Computed properties of Ba2Se5S (C2)

Ba2Se5S was modelled from BaS3 (Aea2) by replacing 83.3% of the S by Se in an ordered pattern.

Our DFT code relaxed the cell in r2SCAN, with our DFT code's soft PAW datasets, plane waves to 500 eV, Gaussian smearing of 0.02 eV. That geometry also served for the hybrid HSE06 (VASP) and the hybrid DSH+SOC (our DFT code). A copy was also relaxed with PBEsol (our DFT code).

Computing times, on virtual CPUs of a shared AMD EPYC server
Method | k-points | One run
r2SCAN (our DFT code) | 4×4×4 | 77 s on 1 CPU
PBEsol (our DFT code) | 4×4×4 | 40 s on 1 CPU
r2SCAN+D3(BJ) (our DFT code) | 4×4×4 | 46 s on 1 CPU
HSE06 (VASP) | 2×3×3 | not given
DSH+SOC (our DFT code) | 2×3×3 | 3.6 min on 4 CPUs
One run is the wall time to compute the 8-atom cell from scratch, at fixed geometry with those k-points, plus any analysis of its bands, orbitals and charges, which differs between methods. One run of DSH+SOC (our DFT code) leaves out the run for its permittivity.

The formation energy's elemental references include the S8 molecule. DSH is the doubly screened hybrid on PBE, with full exact exchange at short range, a share 1/ε∞ at long range, and a range that follows from the valence electrons' density. By the cell's electronic permittivity in r2SCAN, 1/ε∞ is 18.1%.

{"space_group": "C2 (No. 5)", "abc_angstrom": [9.022, 7.831, 7.289], "angles": [90, 90.17, 90], "sites": [["S", "2a", 0, 0.4732, 0], ["Se", "2b", 0, 0.9634, 0.5], ["Se", "4c", 0.1654, 0.6441, 0.1371], ["Se", "4c", 0.1749, 0.1474, 0.3593], ["Ba", "2a", 0, 0.0043, 0], ["Ba", "2b", 0, 0.4937, 0.5]]}

Band gap (eV): r2SCAN gives 0.78, HSE06 gives 1.41, PBEsol gives 0.32, DSH+SOC gives 1.90
Formation energy (eV/atom): r2SCAN gives −1.192, PBEsol gives −1.009
Volume per atom (Å³): r2SCAN gives 32.19, PBEsol gives 30.17
Harmonic-mean electron mass (m_e): r2SCAN gives 0.692, PBEsol gives 0.542
Harmonic-mean hole mass (m_e): r2SCAN gives 0.67, PBEsol gives 0.50

In r2SCAN the gap is direct; the valence edge is mainly Se p; the conduction edge is mainly Se p.

At 0 K, r2SCAN finds no imaginary vibration at the zone centre, though PBEsol finds it unstable against strain.